Relaxed structures: Zr4Co7Ge6

Biaxial strain was applied to Zr4Co7Ge6 in the (111) plane. Positive strain is tensile. Indices refer to the conventional cell of the ordered crystal (Im-3m). The atoms and the rest of the lattice relaxed, so that the only stress is the imposed one.

Zr4Co7Ge6 (Im-3m), relaxed in PBE:
{"group": "Im-3m", "cell": {"a": 7.881}, "sites": [["Co", "2a", 0, 0, 0], ["Co", "12d", 0, 0.25, 0.5], ["Ge", "12e", 0, 0, 0.3188], ["Zr", "8c", 0.25, 0.25, 0.25]]}

Zr4Co7Ge6 (Im-3m), +1.2% biaxial strain in the (111) plane, relaxed in PBE:
{"group": "R-3m", "cell": {"a": 11.28, "c": 6.78}, "sites": [["Co", "3a", 0, 0, 0], ["Co", "18g", 0, 0.2504, 0.5], ["Ge", "18h", 0.1064, 0.2129, 0.2131], ["Zr", "3b", 0, 0, 0.5], ["Zr", "9d", 0, 0.5, 0.5]]}

Zr4Co7Ge6 (Im-3m), +2.4% biaxial strain in the (111) plane, relaxed in PBE:
{"group": "R-3m", "cell": {"a": 11.413, "c": 6.736}, "sites": [["Co", "3a", 0, 0, 0], ["Co", "18g", 0, 0.2507, 0.5], ["Ge", "18h", 0.1066, 0.2131, 0.2137], ["Zr", "3b", 0, 0, 0.5], ["Zr", "9d", 0, 0.5, 0.5]]}

Zr4Co7Ge6 (Im-3m), +3.6% biaxial strain in the (111) plane, relaxed in PBE:
{"group": "R-3m", "cell": {"a": 11.547, "c": 6.691}, "sites": [["Co", "3a", 0, 0, 0], ["Co", "18g", 0, 0.2511, 0.5], ["Ge", "18h", 0.1067, 0.2133, 0.2145], ["Zr", "3b", 0, 0, 0.5], ["Zr", "9d", 0, 0.5, 0.5]]}

Zr4Co7Ge6 (Im-3m), +3.6% biaxial strain in the (111) plane, other dimensions held, relaxed in PBE:
{"group": "R-3m", "cell": {"a": 11.547, "c": 6.825}, "sites": [["Co", "3a", 0, 0, 0], ["Co", "18g", 0, 0.2507, 0.5], ["Ge", "18h", 0.107, 0.2141, 0.2147], ["Zr", "3b", 0, 0, 0.5], ["Zr", "9d", 0, 0.5, 0.5]]}
